Tetragonal SrPtTe from first principles

This crystal was modelled from BaPdTe (I41md) by replacing Pd by Pt, then replacing Ba by Sr.

We optimised the atoms and lattice with plane-wave r2SCAN in our DFT code, keeping the symmetry. For comparison we relaxed it with PBEsol (our DFT code), the machine-learned potential PET-OMat-S and SCAN+rVV10 (VASP).

Computing times, on virtual CPUs of a shared AMD EPYC server
Method | k-points | One run
r2SCAN (our DFT code) | 8×8×8 | 75 s on 1 CPU
PBEsol (our DFT code) | 8×8×8 | 48 s on 1 CPU
SCAN+rVV10 (VASP) | 8×8×8 | not given
r2SCAN+SOC (our DFT code) | 8×8×8 | 2.9 min on 2 CPUs
HSE06 (our DFT code) | 8×8×8 | 60 s on 12 CPUs
PET-OMat-S | n/a | under 1 s on 1 CPU
One run is the wall time to compute the 6-atom cell from scratch, at fixed geometry with those k-points, plus any analysis of its bands, orbitals and charges, which differs between methods.

SCAN+rVV10 is the meta-GGA SCAN with nonlocal correlation for dispersion forces. The density of states is a broadened average over interpolated bands, and can be 20% or more from the value at the Fermi level itself.

Formation energy (eV/atom): r2SCAN gives −1.208, PBEsol gives −1.046, PET-OMat-S gives −1.067, SCAN+rVV10 gives −1.248
Volume per atom (Å³): r2SCAN gives 26.96, PBEsol gives 26.18, PET-OMat-S gives 27.53, SCAN+rVV10 gives 26.04
Bulk modulus (GPa): PBEsol gives 73, PET-OMat-S gives 60
Density of states at E_F (states/eV per atom): r2SCAN gives 0.17, PBEsol gives 0.26, SCAN+rVV10 gives 0.22
Shear modulus (GPa): PBEsol gives 22, PET-OMat-S gives 19
Debye temperature from elasticity (K): PBEsol gives 180, PET-OMat-S gives 166
Highest phonon at Γ (cm⁻¹): r2SCAN gives 175, PBEsol gives 181, PET-OMat-S gives 166

It has no band gap in r2SCAN.

At 0 K, r2SCAN finds no imaginary vibration at the zone centre.

The crystal is tetragonal (I41md). Its primitive cell in POSCAR format:
SrPtTe
1.0
0 4.4987 0
4.4987 0 0
2.2494 2.2494 -7.9924
Pt Te Sr
2 2 2
Direct
0.4187 0.4187 0.1625
0.1687 0.6687 0.6625
0.584 0.584 0.832
0.334 0.834 0.332
0.9984 0.9984 0.0033
0.7484 0.2484 0.5033